AgPd2Pt5 (Amm2)

AgPd2Pt5 was built from Au (Cmcm) by replacing 37.5% of the Au by Ag in an ordered pattern, then replacing Au by Pt, then replacing 66.7% of the Ag by Pd in an ordered pattern.

PBEsol: plane-wave DFT (our DFT code), gave the structure
PET-OMAD-S: machine-learned potential, relaxed for itself
r2SCAN-L: meta-GGA DFT (VASP), relaxed for itself
r2SCAN: meta-GGA DFT (our DFT code), relaxed for itself

Computing times, on virtual CPUs of a shared AMD EPYC server
Method | k-points | One run
PBEsol (our DFT code) | 8×8×8 | 91 s on 1 CPU
r2SCAN-L (VASP) | 8×8×8 | not given
r2SCAN (our DFT code) | 8×8×8 | 93 s on 1 CPU
PET-OMAD-S | n/a | under 1 s on 1 CPU
One run is the wall time to compute the 8-atom cell from scratch, at fixed geometry with those k-points, plus any analysis of its bands, orbitals and charges, which differs between methods.

r2SCAN-L is an orbital-free form of r2SCAN, which takes the density's Laplacian in place of the kinetic energy density. The density of states is a broadened average over interpolated bands, and can be 20% or more from the value at the Fermi level itself.

The crystal is orthorhombic (Amm2). Its primitive cell in extended XYZ format, in Å:
8
Lattice="0 0 4.6168 2.7694 -4.7609 0 2.7383 4.7429 0" pbc="T T T"
Pd 1.36 -1.576 1.154
Pd 1.394 1.567 3.463
Ag 2.709 0.807 1.154
Pt 2.726 -3.968 1.154
Pt 4.115 -1.562 1.154
Pt 2.76 3.94 3.463
Pt 2.786 -0.847 3.463
Pt 4.181 1.568 3.463

At 0 K, PBEsol finds no imaginary vibration at the zone centre. In PBEsol it is unstable against its elements.

Property | PBEsol | PET-OMAD-S | r2SCAN-L | r2SCAN
Formation energy (eV/atom) | 0.034 | 0.026 | 0.014 | 0.021
Volume per atom (Å³) | 15.10 | 15.06 | 15.83 | 15.44
Bulk modulus (GPa) | 239 | 225 | n/a | 219
Density of states within 0.4 eV of E_F (states/eV per atom) | 1.36 | n/a | 1.41 | 1.30
Shear modulus (GPa) | 63 | 57 | n/a | 51
Debye temperature from elasticity (K) | 255 | 244 | n/a | 232

It has no band gap in PBEsol, and the states at the Fermi level are mainly Pt d and Pd d.